Relaxed structures: W6PtPd

In W6PtPd, every W atom was replaced by Ti, Nb or Ta. Each began in the structure of W6PtPd, and the atoms and the lattice relaxed within its symmetry.

Ti6PtPd (P4/mmm), unstable to distortion according to a learned potential, relaxed in PBE (VASP):
{"group": "P4/mmm", "cell": {"a": 4.081, "c": 7.841}, "sites": [["Pd", "1b", 0, 0, 0.5], ["Pt", "1a", 0, 0, 0], ["Ti", "1c", 0.5, 0.5, 0], ["Ti", "1d", 0.5, 0.5, 0.5], ["Ti", "4i", 0, 0.5, 0.2481]]}

Ta6PtPd (P4/mmm), unstable to distortion according to a learned potential, relaxed in PBE (VASP):
{"group": "P4/mmm", "cell": {"a": 4.525, "c": 6.795}, "sites": [["Pd", "1b", 0, 0, 0.5], ["Pt", "1a", 0, 0, 0], ["Ta", "1c", 0.5, 0.5, 0], ["Ta", "1d", 0.5, 0.5, 0.5], ["Ta", "4i", 0, 0.5, 0.2504]]}

Nb6PtPd (P4/mmm), held on the lattice of W6PtPd, relaxed in PBE (VASP):
{"group": "P4/mmm", "cell": {"a": 3.987, "c": 7.97}, "sites": [["Nb", "1c", 0.5, 0.5, 0], ["Nb", "1d", 0.5, 0.5, 0.5], ["Nb", "4i", 0, 0.5, 0.2511], ["Pd", "1b", 0, 0, 0.5], ["Pt", "1a", 0, 0, 0]]}
